Relaxed structures: HfTiSe2Te2

One point defect at a time was put into HfTiSe2Te2: Ti-on-Te antisite (next to 3 Ti); Ti-on-Hf antisite. The perfect cell has 24 atoms. Its lattice was held, and the atoms relaxed.

A neutral Ti-on-Te antisite (next to 3 Ti) in HfTiSe2Te2 (P3m1), 24-atom cell, relaxed in r2SCAN+D3(BJ) (VASP):
{"group": "P3m1", "cell": {"a": 7.516, "c": 12.868}, "sites": [["Hf", "1a", 0, 0, 0.4824], ["Hf", "3d", 0.5002, 0.0005, 0.4815], ["Se", "1c", "2/3", "1/3", 0.3628], ["Se", "1c", "2/3", "1/3", 0.875], ["Se", "3d", 0.1632, 0.3264, 0.3583], ["Se", "3d", 0.1705, 0.341, 0.8879], ["Te", "1b", "1/3", "2/3", 0.6249], ["Te", "3d", 0.3327, 0.1664, 0.6252], ["Te", "3d", 0.3337, 0.1669, 0.1253], ["Ti", "1a", 0, 0, 0.9886], ["Ti", "1b", "1/3", "2/3", 0.2768], ["Ti", "3d", 0.5084, 0.0169, 0.9851]]}

A neutral Ti-on-Te antisite (next to 3 Ti) in HfTiSe2Te2 (P3m1), 24-atom cell, relaxed in PBE+D3(BJ) (VASP):
{"group": "P3m1", "cell": {"a": 7.37, "c": 12.578}, "sites": [["Hf", "1c", "2/3", "1/3", 0.4842], ["Hf", "3d", 0.1669, 0.3338, 0.4821], ["Se", "1b", "1/3", "2/3", 0.3568], ["Se", "1b", "1/3", "2/3", 0.8745], ["Se", "3d", 0.3276, 0.1638, 0.8793], ["Se", "3d", 0.3413, 0.1706, 0.3529], ["Te", "1a", 0, 0, 0.6333], ["Te", "3d", 0.0002, 0.5001, 0.634], ["Te", "3d", 0.5001, 0.0002, 0.1311], ["Ti", "1a", 0, 0, 0.262], ["Ti", "1c", "2/3", "1/3", 0.9879], ["Ti", "3d", 0.1706, 0.3412, 0.9877]]}

A neutral Ti-on-Hf antisite in HfTiSe2Te2 (P3m1), 24-atom cell, relaxed in r2SCAN+D3(BJ) (VASP):
{"group": "P3m1", "cell": {"a": 7.516, "c": 12.868}, "sites": [["Hf", "3d", 0.0008, 0.5004, 0.4902], ["Se", "1c", "2/3", "1/3", 0.3741], ["Se", "1c", "2/3", "1/3", 0.8824], ["Se", "3d", 0.1619, 0.3238, 0.3785], ["Se", "3d", 0.1668, 0.3335, 0.8828], ["Te", "1b", "1/3", "2/3", 0.126], ["Te", "1b", "1/3", "2/3", 0.6365], ["Te", "3d", 0.328, 0.164, 0.6346], ["Te", "3d", 0.333, 0.1665, 0.1256], ["Ti", "1a", 0, 0, 0.4953], ["Ti", "1a", 0, 0, 0.9874], ["Ti", "3d", 0.5001, 0.0002, 0.9876]]}

A neutral Ti-on-Hf antisite in HfTiSe2Te2 (P3m1), 24-atom cell, relaxed in PBE+D3(BJ) (VASP):
{"group": "P3m1", "cell": {"a": 7.37, "c": 12.578}, "sites": [["Hf", "3d", 0.0005, 0.5002, 0.4905], ["Se", "1c", "2/3", "1/3", 0.3669], ["Se", "1c", "2/3", "1/3", 0.8762], ["Se", "3d", 0.1615, 0.323, 0.3715], ["Se", "3d", 0.1667, 0.3334, 0.8767], ["Te", "1b", "1/3", "2/3", 0.1318], ["Te", "1b", "1/3", "2/3", 0.6445], ["Te", "3d", 0.3272, 0.1636, 0.6421], ["Te", "3d", 0.3328, 0.1664, 0.1313], ["Ti", "1a", 0, 0, 0.4944], ["Ti", "1a", 0, 0, 0.9873], ["Ti", "3d", 0.5001, 0.0002, 0.9876]]}
